Crystal record: CsRbK4Br6 (C2/m)

This crystal was built from CsK2Br3 (P-3m1) by replacing 50% of the Cs by Rb in an ordered pattern.

Method
r2SCAN: meta-GGA DFT (VASP), gave the structure
HSE06: hybrid DFT (VASP), at the r2SCAN geometry
PBEsol: plane-wave DFT (GPAW), relaxed for itself

Computing times, on virtual CPUs of a shared Intel Xeon server
Method | k-points | One run
r2SCAN (VASP) | 5×5×5 | not given
r2SCAN (GPAW) | 5×5×5 | 21 min on 8 CPUs
PBEsol (GPAW) | 5×5×5 | 6.4 min on 8 CPUs
r2SCAN+rVV10 (VASP) | 5×5×5 | not given
DSH (VASP) | 3×3×3 | not given
HSE06 (VASP) | 3×3×3 | not given
One run is the wall time to compute the 12-atom cell from scratch, at fixed geometry with those k-points, plus any analysis of its bands, orbitals and charges, which differs between methods. One run of DSH (VASP) leaves out the run for its permittivity. Semilocal runs correct the energies, forces and stresses of HSE06 (VASP) for a coarse k-mesh, and a single run's time leaves them out.

The formation energy's elemental references include the Br2 molecule. The HSE06 k-mesh is coarse, which can put its gap about 0.05 eV off.

Structure
{"space_group": "C2/m (No. 12)", "abc_angstrom": [25.003, 4.78, 8.29], "angles": [90, 109.35, 90], "sites": [["K", "4i", 0.1697, 0, 0.501], ["K", "4i", 0.6727, 0, 0.0079], ["Br", "4i", 0.2513, 0, 0.2549], ["Br", "4i", 0.5908, 0, 0.2485], ["Br", "4i", 0.0942, 0, 0.7696], ["Rb", "2a", 0, 0, 0], ["Cs", "2d", 0, 0.5, 0.5]]}

Properties
Band gap (eV): r2SCAN gives 4.94, HSE06 gives 5.50, PBEsol gives 4.28
Formation energy (eV/atom): r2SCAN gives −2.078, PBEsol gives −1.868
Volume per atom (Å³): r2SCAN gives 38.95, PBEsol gives 37.57
Harmonic-mean electron mass (m_e): r2SCAN gives 0.390, HSE06 gives 0.382, PBEsol gives 0.368
Harmonic-mean hole mass (m_e): r2SCAN gives 1.50, HSE06 gives 1.45, PBEsol gives 1.31

In r2SCAN the gap is direct in this ordered cell; the valence edge is mainly Br p. The hybrid DSH in the program VASP disagrees on the band gap, giving 7.92 eV. Local-orbital LDA in the program SIESTA disagrees on the volume per atom, giving 34.25 Å³.

Stability
At 0 K, the machine-learned potential PET-MAD-S 1.6 finds no imaginary vibration in a supercell of 48 atoms.